Relaxed structures from a DFT study of N on O's site in HfO2 (Pca21)

They can include metastable forms and reference structures, such as a clean host or a free molecule. Learned potentials proposed many of the starting structures, and made any amorphous part.

A periodic cell (Hf64NO127, charge +4, atomic moments summing to 0.8 μB), relaxed in r2SCAN:
192
Lattice="0 10.0601 10.1175 0 10.0601 -10.1175 -10.4923 10.0601 0" pbc="T T T"
O -1.192 10.215 -8.852
O -3.878 14.898 -8.847
O -6.465 15.278 -8.846
O -1.82 12.816 -8.411
O -7.158 17.959 -8.284
Hf -5.429 13.906 -7.57
Hf -8.034 16.251 -7.588
Hf -0.185 8.852 -7.54
Hf -2.874 11.078 -7.524
O -1.416 10.234 -6.31
O -4.017 14.894 -6.324
O -6.65 15.27 -6.326
O -9.26 19.947 -6.332
O -8.669 22.384 -5.966
O -0.727 12.918 -5.897
O -0.706 7.889 -5.775
O -3.328 12.224 -5.806
O -5.949 12.915 -5.772
O -8.574 17.262 -5.784
O -3.339 17.279 -5.795
O -5.945 17.925 -5.757
Hf -7.683 13.912 -5.067
Hf -10.308 16.275 -5.085
Hf -10.325 21.292 -5.059
Hf -2.454 8.86 -5.021
Hf -5.079 11.242 -5.036
Hf -2.469 13.899 -5.025
Hf -5.068 16.248 -5.04
Hf -7.684 18.897 -5.006
O -1.205 5.258 -3.828
O -3.831 9.877 -3.795
O -1.192 10.238 -3.796
O -6.457 10.264 -3.778
O -9.084 14.898 -3.804
O -3.829 14.89 -3.789
O -6.459 15.27 -3.787
O -1.195 15.257 -3.795
O -9.071 19.945 -3.807
O -3.825 19.924 -3.786
O -6.436 20.291 -3.775
O -9.049 24.978 -3.766
O -1.895 12.886 -3.288
O -9.773 17.257 -3.255
O -1.903 17.921 -3.266
O -9.749 22.322 -3.325
O -7.142 22.947 -3.285
O -1.911 7.89 -3.242
O -4.535 12.237 -3.25
O -7.18 12.912 -3.241
O -4.532 17.253 -3.242
O -7.158 17.939 -3.216
Hf -0.112 3.954 -2.663
Hf -2.802 6.229 -2.538
Hf -5.412 8.9 -2.534
Hf -0.158 8.882 -2.524
Hf -8.018 11.229 -2.532
Hf -2.785 11.226 -2.514
Hf -5.427 13.909 -2.511
Hf -0.154 13.912 -2.52
Hf -2.8 16.244 -2.519
Hf -8.033 16.267 -2.503
Hf -5.393 18.938 -2.505
Hf -8.029 21.276 -2.521
O -1.418 5.088 -1.302
O -4.028 9.852 -1.26
O -1.406 10.222 -1.266
O -4.048 14.894 -1.263
O -6.678 15.259 -1.255
O -1.412 15.274 -1.266
O -9.272 19.919 -1.269
O -4 19.953 -1.256
O -6.641 20.305 -1.258
O -9.284 24.956 -1.254
O -6.655 10.255 -1.24
O -9.32 14.856 -1.247
O -3.316 7.159 -0.694
O -0.717 7.836 -0.735
O -5.95 7.893 -0.723
O -8.698 12.181 -0.66
O -3.341 12.231 -0.721
O -6.005 12.887 -0.72
O -0.714 12.895 -0.742
O -8.583 17.23 -0.689
O -3.333 17.25 -0.713
O -5.949 17.937 -0.709
O -0.696 17.971 -0.719
O -8.573 22.29 -0.741
O -3.287 22.328 -0.738
O -5.935 22.967 -0.723
O -8.535 27.282 -0.667
O -0.729 2.833 -0.195
Hf -2.659 3.989 -0.079
Hf -10.25 10.917 -0.133
Hf -5.121 6.215 0.004
Hf -7.637 8.84 0.024
Hf -2.446 8.88 0.007
Hf -5.06 11.223 0.007
Hf -7.711 13.886 0.002
Hf -2.444 13.911 0.007
Hf -5.088 16.241 0.014
Hf -10.327 16.26 0.025
Hf -7.692 18.947 -0.006
Hf -2.455 18.901 0.007
Hf -10.316 21.29 0.007
Hf -5.069 21.287 0.009
Hf -7.706 23.962 0.015
Hf -10.313 26.317 0.003
N -0.587 2.617 1.126
O -1.297 5.211 1.27
O -3.81 9.866 1.271
O -9.069 10.058 1.284
O -6.403 10.21 1.301
O -1.197 10.239 1.257
O -9.116 14.837 1.324
O -3.843 14.883 1.264
O -6.488 15.238 1.265
O -1.204 15.278 1.263
O -9.072 19.913 1.266
O -3.851 19.883 1.27
O -6.447 20.307 1.265
O -9.082 24.964 1.271
O -4.549 7.195 1.797
O -1.912 7.897 1.829
O -4.565 12.225 1.82
O -7.269 12.86 1.784
O -1.911 12.914 1.813
O -9.811 17.21 1.839
O -4.56 17.231 1.821
O -7.174 17.945 1.806
O -1.929 17.941 1.821
O -9.772 22.293 1.806
O -4.44 22.316 1.795
O -7.133 22.958 1.81
O -9.765 27.365 1.795
Hf -2.833 6.25 2.532
Hf -0.16 8.899 2.538
Hf -2.787 11.237 2.53
Hf -5.431 13.904 2.536
Hf -0.17 13.912 2.536
Hf -2.806 16.242 2.531
Hf -8.02 16.287 2.55
Hf -5.444 18.911 2.531
Hf -8.043 21.283 2.54
Hf -5.372 8.858 2.564
Hf -7.861 11.144 2.636
Hf -0.158 4.157 2.725
O -1.411 5.29 3.819
O -4.021 9.877 3.804
O -6.615 10.205 3.85
O -1.404 10.262 3.781
O -4.056 14.88 3.794
O -6.674 15.253 3.8
O -1.422 15.271 3.785
O -9.281 19.946 3.793
O -4.04 19.908 3.797
O -6.651 20.307 3.801
O -9.276 24.968 3.789
O -9.266 15.006 3.88
O -6.004 12.856 4.3
O -8.568 17.304 4.345
O -5.955 17.936 4.337
O -0.693 7.927 4.373
O -3.321 12.233 4.358
O -0.694 12.939 4.383
O -3.322 17.246 4.351
O -8.576 22.296 4.354
Hf -2.455 8.903 5.048
Hf -5.047 11.229 5.087
Hf -7.696 13.915 5.08
Hf -2.455 13.92 5.064
Hf -5.07 16.262 5.064
Hf -7.688 18.963 5.072
Hf -10.319 21.298 5.063
Hf -10.304 16.355 5.157
O -1.227 10.256 6.308
O -3.819 14.904 6.331
O -6.443 15.264 6.322
O -9.083 19.954 6.319
O -4.509 12.24 6.859
O -1.87 12.945 6.948
O -9.757 17.268 6.913
O -4.527 17.27 6.872
O -7.151 17.951 6.878
O -9.808 22.282 6.949
Hf -0.203 8.862 7.532
Hf -2.795 11.244 7.566
Hf -5.437 13.898 7.575
Hf -8.008 16.261 7.619
O -1.36 10.267 8.823
O -4.083 14.928 8.836
O -9.199 19.764 8.808
O -6.659 15.256 8.858

A periodic cell (Hf32NO63, charge +1), relaxed in r2SCAN:
96
Lattice="10.4923 0 0 5.2462 -10.0601 0 5.2462 0 -10.1175" pbc="T T T"
Hf 18.54 -6.212 -10.1
Hf 10.648 -3.886 -10.113
O 14.608 -9.935 -8.894
O 19.818 -9.856 -8.89
O 9.233 -4.807 -8.851
O 11.944 -0.196 -8.869
O 6.646 -0.058 -8.929
O 11.866 -5.302 -8.818
O 17.144 -5.235 -8.844
O 14.512 -4.86 -8.844
O 13.845 -7.264 -8.36
O 16.496 -7.868 -8.339
O 8.735 -7.254 -8.296
O 11.19 -2.895 -8.316
O 5.957 -2.833 -8.329
O 13.826 -2.17 -8.315
O 8.556 -2.137 -8.287
Hf 13.093 -9.007 -7.638
Hf 18.191 -8.889 -7.603
Hf 15.56 -6.213 -7.589
Hf 12.938 -3.86 -7.6
Hf 7.673 -3.845 -7.595
Hf 5.097 -1.153 -7.595
Hf 10.368 -1.207 -7.58
Hf 10.257 -6.107 -7.433
N 11.354 -7.927 -7.151
O 9.096 -9.856 -6.358
O 14.384 -9.882 -6.324
O 6.435 -5.219 -6.32
O 11.727 -5.18 -6.273
O 9.067 -4.804 -6.304
O 14.335 -4.807 -6.324
O 6.563 -0.308 -6.348
O 11.727 -0.175 -6.348
O 12.343 -7.808 -5.987
O 7.157 -7.871 -5.793
O 14.978 -7.214 -5.797
O 7.183 -2.902 -5.754
O 12.409 -2.834 -5.803
O 9.803 -2.165 -5.767
O 4.557 -2.143 -5.788
O 9.745 -7.059 -5.514
Hf 10.638 -8.873 -5.175
Hf 15.92 -8.885 -5.062
Hf 5.431 -3.822 -5.053
Hf 8.037 -1.189 -5.066
Hf 13.291 -1.164 -5.073
Hf 7.987 -6.183 -4.999
Hf 13.325 -6.091 -5.034
Hf 10.665 -3.835 -5.018
O 14.507 -9.868 -3.823
O 9.262 -9.831 -3.833
O 6.618 -5.204 -3.76
O 11.915 -5.193 -3.773
O 9.259 -4.805 -3.769
O 14.521 -4.827 -3.794
O 6.632 -0.156 -3.849
O 11.893 -0.184 -3.83
O 11.21 -7.865 -3.306
O 13.819 -7.208 -3.308
O 3.317 -2.159 -3.267
O 5.934 -7.904 -3.236
O 11.204 -2.857 -3.245
O 5.949 -2.837 -3.247
O 8.551 -2.17 -3.238
O 8.499 -7.155 -3.148
Hf 12.905 -8.873 -2.574
Hf 10.293 -1.193 -2.584
Hf 5.061 -1.149 -2.566
Hf 7.703 -8.896 -2.539
Hf 5.067 -6.216 -2.521
Hf 10.306 -6.211 -2.547
Hf 7.688 -3.86 -2.507
Hf 12.944 -3.841 -2.5
O 9.069 -9.883 -1.282
O 14.317 -9.892 -1.316
O 11.688 -5.229 -1.259
O 3.818 -4.884 -1.266
O 1.209 -0.242 -1.335
O 6.452 -0.196 -1.296
O 6.442 -5.235 -1.248
O 9.068 -4.843 -1.248
O 12.426 -7.893 -0.741
O 4.54 -7.236 -0.724
O 9.785 -7.223 -0.743
O 1.918 -2.878 -0.703
O 7.156 -2.88 -0.691
O 4.526 -2.203 -0.748
O 9.792 -2.176 -0.738
O 7.112 -7.929 -0.65
Hf 5.355 -9.01 -0.177
Hf 10.691 -8.886 -0.025
Hf 8.04 -6.234 -0.006
Hf 10.647 -3.874 -0.006
Hf 2.818 -1.202 -0.013
Hf 8.045 -1.206 -0.009

A periodic cell (Hf32NO63, charge +3), relaxed in r2SCAN:
96
Lattice="10.4923 0 0 5.2462 -10.0601 0 5.2462 0 -10.1175" pbc="T T T"
Hf 18.507 -6.194 -10.114
Hf 8.026 -1.187 -10.104
O 11.878 -9.994 -8.88
O 14.596 -9.893 -8.852
O 19.802 -9.831 -8.881
O 11.823 -5.29 -8.867
O 14.484 -4.865 -8.862
O 9.179 -4.701 -8.897
O 11.935 -0.182 -8.857
O 17.119 -5.215 -8.842
O 16.481 -7.848 -8.344
O 13.725 -7.257 -8.342
O 8.754 -7.2 -8.305
O 11.184 -2.899 -8.334
O 5.945 -2.792 -8.349
O 13.822 -2.151 -8.305
O 8.523 -2.075 -8.247
Hf 13.151 -9.027 -7.601
Hf 18.199 -8.862 -7.599
Hf 15.543 -6.2 -7.592
Hf 10.232 -5.914 -7.59
Hf 7.627 -3.798 -7.603
Hf 12.94 -3.845 -7.609
Hf 10.389 -1.206 -7.583
Hf 5.065 -1.136 -7.588
N 11.058 -7.778 -6.71
O 9.09 -9.858 -6.325
O 14.398 -9.886 -6.309
O 6.399 -5.205 -6.326
O 11.709 -5.155 -6.315
O 9.037 -4.848 -6.327
O 14.327 -4.794 -6.329
O 6.58 -0.27 -6.337
O 11.729 -0.152 -6.335
O 12.316 -7.771 -5.952
O 7.21 -7.836 -5.808
O 10.061 -7.208 -5.813
O 14.958 -7.235 -5.822
O 12.419 -2.832 -5.815
O 9.816 -2.188 -5.791
O 4.571 -2.117 -5.778
O 7.177 -2.902 -5.746
Hf 8.084 -1.224 -5.066
Hf 13.275 -1.18 -5.058
Hf 10.674 -9.108 -5.005
Hf 15.941 -8.872 -5.046
Hf 7.939 -6.133 -5.004
Hf 13.334 -6.08 -5.032
Hf 5.404 -3.806 -5.049
Hf 10.686 -3.832 -5.015
O 9.278 -9.918 -3.77
O 14.539 -9.88 -3.819
O 6.644 -5.212 -3.794
O 11.921 -5.213 -3.78
O 9.289 -4.871 -3.815
O 14.537 -4.843 -3.797
O 6.673 -0.236 -3.803
O 11.922 -0.17 -3.806
O 5.968 -7.882 -3.251
O 11.215 -7.915 -3.316
O 8.594 -7.234 -3.333
O 13.829 -7.221 -3.313
O 11.217 -2.861 -3.259
O 3.328 -2.199 -3.263
O 8.588 -2.204 -3.268
O 5.945 -2.879 -3.215
Hf 12.931 -8.877 -2.555
Hf 10.311 -1.202 -2.57
Hf 7.715 -8.889 -2.523
Hf 5.059 -6.225 -2.518
Hf 10.33 -6.233 -2.547
Hf 7.706 -3.858 -2.514
Hf 12.943 -3.852 -2.497
Hf 5.056 -1.216 -2.489
O 14.318 -9.894 -1.31
O 6.457 -5.234 -1.283
O 11.687 -5.23 -1.26
O 3.825 -4.878 -1.274
O 9.079 -4.859 -1.282
O 1.202 -0.242 -1.303
O 6.455 -0.194 -1.273
O 9.056 -9.887 -1.244
O 12.409 -7.877 -0.755
O 9.746 -7.242 -0.772
O 7.09 -7.901 -0.706
O 4.52 -7.222 -0.728
O 1.909 -2.868 -0.704
O 7.151 -2.866 -0.716
O 4.499 -2.183 -0.703
O 9.775 -2.177 -0.743
Hf 5.336 -8.987 -0.182
Hf 10.688 -8.887 -0.024
Hf 8.027 -6.228 -0.035
Hf 5.412 -3.867 -0.048
Hf 10.637 -3.868 -0.016
Hf 8.036 -1.193 -0.004

A periodic cell (Hf64NO127, charge +5), relaxed in r2SCAN:
192
Lattice="0 10.0601 10.1175 0 10.0601 -10.1175 -10.4923 10.0601 0" pbc="T T T"
O -1.191 10.276 -8.831
O -3.898 14.899 -8.845
O -6.475 15.275 -8.845
O -1.911 12.86 -8.396
O -7.148 17.95 -8.286
Hf -5.441 13.909 -7.565
Hf -8.037 16.25 -7.589
Hf -0.177 8.847 -7.518
Hf -2.917 11.046 -7.474
O -1.43 10.223 -6.296
O -4.011 14.887 -6.324
O -6.648 15.272 -6.327
O -9.261 19.958 -6.328
O -8.688 22.405 -5.992
O -0.751 12.902 -5.928
O -0.703 7.889 -5.769
O -3.343 12.216 -5.788
O -5.953 12.918 -5.771
O -8.575 17.269 -5.788
O -3.336 17.275 -5.794
O -5.942 17.926 -5.75
Hf -7.684 13.913 -5.07
Hf -10.303 16.274 -5.088
Hf -10.328 21.29 -5.052
Hf -2.458 8.852 -5.003
Hf -5.094 11.251 -5.02
Hf -2.476 13.9 -5.018
Hf -5.069 16.248 -5.037
Hf -7.68 18.894 -4.998
O -1.209 5.268 -3.833
O -3.836 9.88 -3.789
O -1.189 10.236 -3.788
O -6.466 10.265 -3.776
O -9.081 14.902 -3.809
O -3.832 14.887 -3.786
O -6.461 15.27 -3.785
O -1.199 15.253 -3.794
O -9.071 19.947 -3.806
O -3.822 19.924 -3.781
O -6.433 20.29 -3.769
O -9.048 24.983 -3.76
O -1.892 12.88 -3.295
O -9.77 17.255 -3.254
O -1.9 17.919 -3.261
O -9.743 22.33 -3.339
O -7.14 22.942 -3.288
O -1.91 7.891 -3.234
O -4.541 12.236 -3.239
O -7.18 12.912 -3.246
O -4.531 17.253 -3.24
O -7.157 17.939 -3.208
Hf -0.107 3.957 -2.689
Hf -2.804 6.231 -2.544
Hf -5.409 8.903 -2.537
Hf -0.154 8.879 -2.518
Hf -8.007 11.224 -2.548
Hf -2.783 11.226 -2.508
Hf -5.43 13.911 -2.507
Hf -0.153 13.913 -2.517
Hf -2.802 16.241 -2.519
Hf -8.032 16.267 -2.502
Hf -5.391 18.939 -2.503
Hf -8.027 21.273 -2.519
O -1.409 5.056 -1.305
O -4.023 9.844 -1.255
O -1.404 10.216 -1.261
O -4.049 14.9 -1.261
O -6.68 15.257 -1.253
O -1.411 15.281 -1.264
O -9.27 19.914 -1.266
O -3.993 19.964 -1.252
O -6.639 20.304 -1.254
O -9.287 24.956 -1.252
O -6.649 10.259 -1.239
O -9.328 14.834 -1.242
O -3.307 7.136 -0.682
O -0.718 7.82 -0.735
O -5.939 7.891 -0.73
O -8.726 12.177 -0.654
O -3.344 12.232 -0.721
O -6.015 12.882 -0.722
O -0.717 12.893 -0.746
O -8.586 17.214 -0.68
O -3.331 17.259 -0.712
O -5.949 17.937 -0.705
O -0.69 17.997 -0.704
O -8.576 22.29 -0.745
O -3.264 22.333 -0.719
O -5.927 22.965 -0.722
O -8.528 27.273 -0.654
Hf -10.184 10.866 -0.153
O -0.777 2.788 -0.074
Hf -2.7 4.024 -0.103
Hf -5.133 6.217 0.011
Hf -7.612 8.824 0.026
Hf -2.446 8.873 0.01
Hf -5.058 11.221 0.009
Hf -7.705 13.885 0.005
Hf -2.445 13.914 0.009
Hf -5.091 16.24 0.016
Hf -10.33 16.25 0.029
Hf -7.696 18.944 -0.009
Hf -2.465 18.907 -0.003
Hf -10.32 21.288 0.01
Hf -5.077 21.281 0.017
Hf -7.713 23.961 0.016
Hf -10.314 26.321 0.003
N -0.775 2.473 1.173
O -1.308 5.17 1.275
O -3.807 9.862 1.276
O -9.059 10.037 1.288
O -6.398 10.205 1.305
O -1.197 10.231 1.259
O -9.134 14.791 1.336
O -3.845 14.886 1.265
O -6.498 15.237 1.264
O -1.211 15.291 1.264
O -9.077 19.904 1.267
O -3.861 19.876 1.276
O -6.455 20.303 1.264
O -9.09 24.963 1.27
O -4.547 7.193 1.8
O -1.906 7.883 1.829
O -4.562 12.225 1.819
O -7.258 12.851 1.775
O -1.909 12.916 1.81
O -9.817 17.185 1.844
O -4.561 17.23 1.821
O -7.182 17.939 1.806
O -1.929 17.981 1.82
O -9.773 22.292 1.805
O -4.449 22.308 1.807
O -7.132 22.955 1.808
O -9.771 27.363 1.806
Hf -2.837 6.25 2.537
Hf -0.16 8.893 2.539
Hf -2.786 11.238 2.53
Hf -5.431 13.901 2.537
Hf -0.172 13.915 2.534
Hf -2.807 16.251 2.528
Hf -5.46 18.901 2.529
Hf -8.049 21.28 2.542
Hf -5.367 8.857 2.57
Hf -7.852 11.147 2.642
Hf -8.022 16.283 2.554
Hf -0.138 4.163 2.761
O -1.399 5.294 3.825
O -4.02 9.878 3.809
O -1.404 10.261 3.78
O -4.055 14.886 3.79
O -6.679 15.247 3.801
O -1.421 15.275 3.781
O -9.284 19.946 3.791
O -4.063 19.898 3.812
O -6.657 20.305 3.803
O -9.273 24.968 3.787
O -6.614 10.204 3.857
O -9.269 15.019 3.898
O -6.009 12.85 4.299
O -3.321 17.248 4.349
O -8.572 17.307 4.341
O -5.961 17.931 4.333
O -0.693 7.933 4.381
O -3.323 12.236 4.356
O -0.693 12.946 4.385
O -8.577 22.295 4.355
Hf -2.458 8.906 5.046
Hf -5.045 11.229 5.092
Hf -7.698 13.911 5.086
Hf -2.458 13.923 5.057
Hf -5.071 16.26 5.063
Hf -7.693 18.96 5.071
Hf -10.322 21.299 5.058
Hf -10.308 16.367 5.172
O -1.233 10.259 6.308
O -3.821 14.903 6.328
O -6.444 15.265 6.322
O -9.088 19.955 6.314
O -4.502 12.242 6.867
O -1.866 12.948 6.942
O -9.756 17.27 6.924
O -4.519 17.274 6.869
O -7.147 17.951 6.879
O -9.804 22.278 6.951
Hf -0.209 8.863 7.523
Hf -2.786 11.247 7.561
Hf -5.446 13.896 7.568
Hf -8.005 16.261 7.624
O -1.34 10.287 8.828
O -4.102 14.94 8.823
O -9.17 19.736 8.791
O -6.663 15.25 8.861

A periodic cell (Hf32NO63, charge +5), relaxed in r2SCAN:
96
Lattice="10.4923 0 0 5.2462 -10.0601 0 5.2462 0 -10.1175" pbc="T T T"
Hf 15.869 -3.9 -10.093
O 6.53 -0.129 -8.952
O 14.631 -9.91 -8.906
O 19.773 -9.847 -8.873
O 11.811 -5.286 -8.888
O 9.182 -4.689 -8.856
O 11.946 -0.199 -8.865
O 14.461 -5.154 -8.82
O 17.166 -5.215 -8.828
O 16.417 -7.857 -8.373
O 8.739 -7.22 -8.36
O 13.819 -2.249 -8.358
O 13.022 -7.473 -8.271
O 5.9 -2.897 -8.28
O 11.176 -2.932 -8.319
O 8.425 -1.89 -8.148
Hf 13.135 -9.569 -7.632
Hf 18.183 -8.882 -7.611
Hf 12.951 -3.91 -7.606
Hf 7.666 -3.762 -7.588
Hf 10.46 -1.254 -7.552
Hf 4.989 -1.214 -7.601
Hf 15.743 -6.16 -7.493
Hf 10.164 -5.976 -7.545
N 12.075 -7.283 -7.404
O 9.044 -9.884 -6.344
O 12.353 -7.934 -6.321
O 11.784 -5.26 -6.297
O 6.522 -5.171 -6.312
O 9.096 -4.807 -6.307
O 14.412 -4.789 -6.32
O 6.469 -0.242 -6.344
O 11.727 -0.167 -6.338
O 14.416 -9.988 -6.235
O 17.582 -7.805 -5.862
O 14.881 -7.271 -5.915
O 9.811 -7.237 -5.852
O 12.416 -2.88 -5.844
O 9.829 -2.223 -5.757
O 4.542 -2.138 -5.767
O 7.178 -2.867 -5.746
Hf 10.531 -8.976 -5.029
Hf 15.926 -8.893 -5.044
Hf 8.064 -6.219 -5.019
Hf 13.411 -6.033 -4.959
Hf 10.698 -3.857 -4.997
Hf 5.453 -3.798 -5.042
Hf 8.078 -1.265 -4.962
Hf 13.259 -1.214 -5.049
O 9.263 -9.901 -3.8
O 14.528 -9.886 -3.785
O 6.672 -5.239 -3.804
O 11.957 -5.199 -3.755
O 9.323 -4.887 -3.782
O 14.556 -4.839 -3.791
O 6.641 -0.183 -3.839
O 11.903 -0.183 -3.828
O 11.266 -7.845 -3.436
O 5.971 -7.9 -3.268
O 8.612 -7.253 -3.277
O 13.874 -7.238 -3.346
O 11.232 -2.863 -3.258
O 5.97 -2.865 -3.238
O 3.325 -2.189 -3.237
O 8.597 -2.214 -3.23
Hf 12.938 -8.898 -2.588
Hf 10.33 -1.218 -2.559
Hf 7.699 -8.908 -2.532
Hf 5.091 -6.245 -2.522
Hf 10.354 -6.235 -2.522
Hf 7.702 -3.89 -2.541
Hf 12.945 -3.842 -2.466
Hf 5.077 -1.201 -2.525
O 9.08 -9.893 -1.288
O 14.314 -9.911 -1.311
O 6.471 -5.25 -1.298
O 3.839 -4.889 -1.271
O 9.074 -4.841 -1.266
O 1.225 -0.254 -1.332
O 6.473 -0.205 -1.303
O 11.675 -5.228 -1.238
O 12.382 -7.855 -0.822
O 7.078 -7.93 -0.707
O 9.698 -7.255 -0.736
O 4.524 -7.242 -0.739
O 1.894 -2.905 -0.659
O 7.136 -2.893 -0.727
O 4.496 -2.201 -0.714
O 9.795 -2.189 -0.717
Hf 5.296 -9.027 -0.203
Hf 10.706 -8.891 -0.06
Hf 7.959 -6.184 -0.148
Hf 2.789 -1.209 -0.095
Hf 13.268 -6.198 -0.019
Hf 5.408 -3.881 -0.042
Hf 8.023 -1.224 -0.034

A periodic cell (Hf64NO127, charge +5), relaxed in r2SCAN:
192
Lattice="0 10.0601 10.1175 0 10.0601 -10.1175 -10.4923 10.0601 0" pbc="T T T"
O -1.222 10.299 -8.881
O -3.857 14.893 -8.853
O -9.212 20.043 -8.934
O -6.495 15.368 -8.843
O -1.715 12.897 -8.328
O -7.303 18.217 -8.142
Hf -0.256 8.86 -7.592
Hf -2.807 11.254 -7.59
Hf -5.434 13.953 -7.582
Hf -8.062 16.295 -7.563
O -1.423 10.255 -6.326
O -4.016 14.912 -6.318
O -6.664 15.288 -6.324
O -9.273 19.898 -6.317
O -6.588 20.21 -6.2
O -0.723 7.904 -5.788
O -3.305 12.25 -5.778
O -5.948 12.935 -5.778
O -0.654 12.919 -5.824
O -3.358 17.308 -5.819
O -5.942 17.9 -5.752
O -8.576 17.245 -5.729
Hf -5.078 11.256 -5.063
Hf -7.699 13.929 -5.06
Hf -10.336 16.267 -5.058
Hf -2.477 8.895 -5.043
Hf -2.45 13.911 -5.018
Hf -5.061 16.235 -5.032
Hf -10.448 21.242 -4.993
Hf -7.675 18.844 -4.928
O -1.213 5.238 -3.789
O -3.844 9.893 -3.791
O -1.229 10.248 -3.78
O -6.466 10.28 -3.799
O -9.098 14.904 -3.805
O -3.813 14.895 -3.772
O -6.457 15.282 -3.78
O -1.178 15.265 -3.789
O -9.087 19.976 -3.816
O -3.839 19.954 -3.797
O -9.038 25.034 -3.755
O -6.448 20.313 -3.747
O -9.707 22.376 -3.421
O -1.877 12.884 -3.277
O -9.776 17.289 -3.252
O -1.926 17.932 -3.266
O -7.117 22.981 -3.314
O -1.917 7.902 -3.248
O -4.552 12.253 -3.237
O -7.191 12.947 -3.217
O -4.537 17.268 -3.24
O -7.154 17.949 -3.183
Hf -0.191 3.857 -2.552
Hf -8.046 11.243 -2.551
Hf -2.786 6.225 -2.511
Hf -5.421 8.92 -2.535
Hf -0.179 8.88 -2.496
Hf -2.818 11.247 -2.51
Hf -5.432 13.921 -2.508
Hf -0.151 13.925 -2.517
Hf -8.062 16.262 -2.537
Hf -2.812 16.268 -2.507
Hf -5.393 18.95 -2.487
Hf -8.022 21.304 -2.521
O -1.405 5.214 -1.261
O -4.047 9.879 -1.26
O -6.674 10.262 -1.27
O -1.427 10.262 -1.27
O -9.289 14.911 -1.289
O -6.682 15.318 -1.252
O -1.424 15.285 -1.267
O -4.03 19.949 -1.257
O -9.28 19.959 -1.284
O -9.298 24.993 -1.254
O -4.07 14.906 -1.235
O -6.658 20.323 -1.245
O -8.598 22.343 -0.781
O -0.715 2.849 -0.732
O -3.34 7.215 -0.699
O -5.992 7.885 -0.703
O -0.72 7.906 -0.71
O -8.66 12.215 -0.668
O -3.361 12.267 -0.727
O -6.057 12.913 -0.682
O -0.724 12.915 -0.749
O -8.599 17.264 -0.709
O -3.367 17.253 -0.694
O -5.944 17.951 -0.692
O -0.728 17.966 -0.727
O -3.328 22.307 -0.73
O -5.955 22.987 -0.723
O -8.582 27.322 -0.679
Hf -10.438 11.124 -0.205
Hf -7.691 8.868 -0.074
Hf -7.799 13.978 -0.133
Hf -2.452 3.867 -0.007
Hf -5.074 6.186 -0.024
Hf -2.461 8.915 0.012
Hf -5.057 11.27 -0.03
Hf -2.447 13.936 0
Hf -10.341 16.3 -0.006
Hf -5.099 16.259 0.038
Hf -2.493 18.939 -0.014
Hf -7.692 18.955 0
Hf -10.323 21.305 0.003
Hf -5.079 21.31 0.021
Hf -7.718 23.994 0.018
Hf -10.348 26.331 0.011
O -6.377 10.221 1.233
O -1.303 5.319 1.258
O -3.819 9.912 1.28
O -1.205 10.272 1.258
O -9.168 14.871 1.253
O -3.823 14.917 1.29
O -6.531 15.004 1.31
O -1.218 15.298 1.269
O -9.074 19.933 1.256
O -3.838 19.934 1.27
O -6.453 20.307 1.276
O -9.089 24.993 1.272
O -4.583 7.189 1.787
O -1.947 7.932 1.837
O -4.673 12.268 1.8
O -1.945 12.935 1.801
O -9.805 17.241 1.84
O -4.575 17.228 1.845
O -7.142 17.896 1.784
O -1.949 17.977 1.796
O -9.778 22.319 1.785
O -4.482 22.338 1.806
O -7.141 22.992 1.791
O -9.801 27.355 1.819
O -7.928 12.687 1.888
Hf -2.844 6.248 2.521
Hf -0.181 8.913 2.527
Hf -7.861 10.583 2.515
Hf -2.799 11.261 2.537
Hf -0.17 13.926 2.532
Hf -8.052 16.292 2.54
Hf -2.774 16.28 2.53
Hf -5.413 18.964 2.541
Hf -8.045 21.31 2.53
Hf -0.309 4.1 2.595
Hf -5.305 8.829 2.597
Hf -5.271 13.987 2.634
N -8.894 12.866 2.738
O -1.407 5.28 3.813
O -4.029 9.913 3.815
O -1.432 10.277 3.778
O -8.622 12.223 3.829
O -9.21 14.899 3.847
O -3.99 14.951 3.829
O -1.407 15.301 3.795
O -6.583 15.358 3.817
O -9.288 19.95 3.777
O -4.032 19.962 3.784
O -6.662 20.329 3.787
O -9.281 24.992 3.776
O -6.117 12.88 4.237
O -3.417 12.319 4.298
O -0.723 12.929 4.334
O -8.56 17.267 4.337
O -3.324 17.295 4.331
O -8.585 22.315 4.336
O -0.693 7.927 4.369
O -5.94 18.004 4.369
Hf -2.454 8.905 5.056
Hf -5.073 11.252 5.096
Hf -2.431 13.945 5.076
Hf -10.31 16.34 5.124
Hf -5.029 16.358 5.085
Hf -7.697 18.986 5.057
Hf -10.324 21.305 5.05
Hf -7.583 14.125 5.188
O -1.228 10.261 6.302
O -3.827 14.933 6.335
O -6.429 15.319 6.343
O -9.087 19.949 6.296
O -4.531 12.264 6.847
O -1.92 12.927 6.856
O -9.778 17.283 6.884
O -4.535 17.294 6.889
O -7.171 17.979 6.888
O -9.804 22.28 6.892
Hf -0.205 8.878 7.534
Hf -2.817 11.259 7.57
Hf -5.384 13.921 7.633
Hf -8.033 16.315 7.651
O -1.43 10.234 8.799
O -9.282 19.888 8.79
O -4.014 14.904 8.857
O -6.654 15.277 8.853
